Relaxed structures: In3As2Sb

In In3As2Sb, every In atom was replaced by Al or Ga. Each began in the structure of In3As2Sb, and the atoms and the lattice relaxed within its symmetry.

In3As2Sb (Immm), unstable to distortion according to a learned potential, relaxed in r2SCAN+SOC:
{"group": "Immm", "cell": {"a": 4.04, "b": 5.848, "c": 12.563}, "sites": [["As", "4i", 0, 0, 0.1643], ["In", "2b", 0, 0.5, 0.5], ["In", "4j", 0, 0.5, 0.1832], ["Sb", "2c", 0, 0, 0.5]]}

Al3As2Sb (Immm), relaxed in PBEsol:
{"group": "Immm", "cell": {"a": 3.702, "b": 5.431, "c": 11.773}, "sites": [["Al", "2b", 0, 0.5, 0.5], ["Al", "4j", 0, 0.5, 0.1892], ["As", "4i", 0, 0, 0.1614], ["Sb", "2c", 0, 0, 0.5]]}

Al3As2Sb (Immm), relaxed in r2SCAN+SOC:
{"group": "Immm", "cell": {"a": 3.724, "b": 5.46, "c": 11.795}, "sites": [["Al", "2b", 0, 0.5, 0.5], ["Al", "4j", 0, 0.5, 0.1898], ["As", "4i", 0, 0, 0.1627], ["Sb", "2c", 0, 0, 0.5]]}

Al3As2Sb (Immm), relaxed in HSE06:
{"group": "Immm", "cell": {"a": 3.701, "b": 5.43, "c": 11.828}, "sites": [["Al", "2b", 0, 0.5, 0.5], ["Al", "4j", 0, 0.5, 0.191], ["As", "4i", 0, 0, 0.1622], ["Sb", "2c", 0, 0, 0.5]]}

Ga3As2Sb (Immm), unstable to distortion according to a learned potential, relaxed in r2SCAN:
{"group": "Immm", "cell": {"a": 3.762, "b": 5.499, "c": 11.905}, "sites": [["As", "4i", 0, 0, 0.1645], ["Ga", "2b", 0, 0.5, 0.5], ["Ga", "4j", 0, 0.5, 0.1869], ["Sb", "2c", 0, 0, 0.5]]}

Ga3As2Sb (Immm), unstable to distortion according to a learned potential, relaxed in PBEsol:
{"group": "Immm", "cell": {"a": 3.735, "b": 5.451, "c": 11.875}, "sites": [["As", "4i", 0, 0, 0.1626], ["Ga", "2b", 0, 0.5, 0.5], ["Ga", "4j", 0, 0.5, 0.1865], ["Sb", "2c", 0, 0, 0.5]]}

Ga3As2Sb (Immm), unstable to distortion according to a learned potential, relaxed in HSE06:
{"group": "Immm", "cell": {"a": 3.744, "b": 5.524, "c": 11.907}, "sites": [["As", "4i", 0, 0, 0.1628], ["Ga", "2b", 0, 0.5, 0.5], ["Ga", "4j", 0, 0.5, 0.1884], ["Sb", "2c", 0, 0, 0.5]]}

Ga3As2Sb (Immm), held on the lattice of In3As2Sb, relaxed in r2SCAN:
{"group": "Immm", "cell": {"a": 4.032, "b": 5.851, "c": 12.583}, "sites": [["As", "4i", 0, 0, 0.1715], ["Ga", "2b", 0, 0.5, 0.5], ["Ga", "4j", 0, 0.5, 0.1932], ["Sb", "2c", 0, 0, 0.5]]}

Ga3As2Sb (Immm), held on the lattice of In3As2Sb, relaxed in PBEsol:
{"group": "Immm", "cell": {"a": 3.992, "b": 5.797, "c": 12.552}, "sites": [["As", "4i", 0, 0, 0.1669], ["Ga", "2b", 0, 0.5, 0.5], ["Ga", "4j", 0, 0.5, 0.192], ["Sb", "2c", 0, 0, 0.5]]}

Ga3As2Sb (Immm), held on the lattice of In3As2Sb, relaxed in HSE06:
{"group": "Immm", "cell": {"a": 4.003, "b": 5.838, "c": 12.638}, "sites": [["As", "4i", 0, 0, 0.1676], ["Ga", "2b", 0, 0.5, 0.5], ["Ga", "4j", 0, 0.5, 0.1963], ["Sb", "2c", 0, 0, 0.5]]}
